Relaxed structures: LaGaO3

In LaGaO3, a fraction x of the Ga atoms was replaced by In. Every composition used one cell of 10 atoms with 2 of these sites, and the atoms and the lattice relaxed.

La2InGaO6 (R-3), relaxed in r2SCAN:
{"group": "R-3", "cell": {"a": 5.726, "c": 13.641}, "sites": [["Ga", "3b", 0, 0, 0.5], ["In", "3a", 0, 0, 0], ["La", "6c", 0, 0, 0.2538], ["O", "18f", 0.0177, 0.4242, 0.2488]]}

La2InGaO6 (R-3), relaxed in r2SCAN+D3(BJ):
{"group": "R-3", "cell": {"a": 5.71, "c": 13.59}, "sites": [["Ga", "3b", 0, 0, 0.5], ["In", "3a", 0, 0, 0], ["La", "6c", 0, 0, 0.2535], ["O", "18f", 0.0175, 0.4246, 0.2487]]}

LaInO3 (R-3c), unstable to distortion according to a learned potential, relaxed in r2SCAN:
{"group": "R-3c", "cell": {"a": 5.892, "c": 14.049}, "sites": [["In", "6b", 0, 0, 0], ["La", "6a", 0, 0, 0.25], ["O", "18e", 0, 0.3977, 0.25]]}

LaInO3 (R-3c), unstable to distortion according to a learned potential, relaxed in LDA:
{"group": "R-3c", "cell": {"a": 5.834, "c": 13.758}, "sites": [["In", "6b", 0, 0, 0], ["La", "6a", 0, 0, 0.25], ["O", "18e", 0, 0.3963, 0.25]]}

LaInO3 (R-3c), unstable to distortion according to a learned potential, relaxed in r2SCAN+D3(BJ):
{"group": "R-3c", "cell": {"a": 5.878, "c": 13.985}, "sites": [["In", "6b", 0, 0, 0], ["La", "6a", 0, 0, 0.25], ["O", "18e", 0, 0.398, 0.25]]}
